Relaxed structures: HfZrBi2Br2

In a sheet of HfZrBi2Br2, every Hf atom was replaced by Ti, Ge or Sn. Each began in the structure of HfZrBi2Br2, and the atoms and the in-plane lattice relaxed within its symmetry.

A sheet of TiZrBi2Br2, spin-polarized, relaxed in PBE (GPAW):
6
Lattice="6.8206 0 0 0 3.364 0 0 0 17.2174" pbc="T T F"
Bi 5.581 1.682 6.524
Br 2.087 0 6.907
Ti 0 0 8.609
Zr 3.41 1.682 8.609
Br 4.734 0 10.31
Bi 1.239 1.682 10.693

A sheet of GeZrBi2Br2, unstable to distortion according to a learned potential, relaxed in PBE (GPAW):
6
Lattice="7.58 0 0 0 3.4207 0 0 0 17.1641" pbc="T T F"
Bi 6.181 1.71 6.635
Br 2.513 0 6.871
Ge 0 0 8.582
Zr 3.79 1.71 8.582
Br 5.067 0 10.293
Bi 1.398 1.71 10.529

A sheet of SnZrBi2Br2, unstable to distortion according to a learned potential, relaxed in PBE (GPAW):
6
Lattice="7.8402 0 0 0 3.4985 0 0 0 17.2778" pbc="T T F"
Bi 6.262 1.749 6.628
Br 2.661 0 6.937
Sn 0 0 8.639
Zr 3.92 1.749 8.639
Br 5.179 0 10.341
Bi 1.579 1.749 10.65

A sheet of GeZrBi2Br2, held on the lattice of HfZrBi2Br2, relaxed in PBE (GPAW):
6
Lattice="6.9609 0 0 0 3.3872 0 0 0 16.7601" pbc="T T F"
Bi 5.711 1.694 6.319
Br 2.259 0 6.626
Ge 0 0 8.38
Zr 3.48 1.694 8.38
Br 4.701 0 10.134
Bi 1.25 1.694 10.441
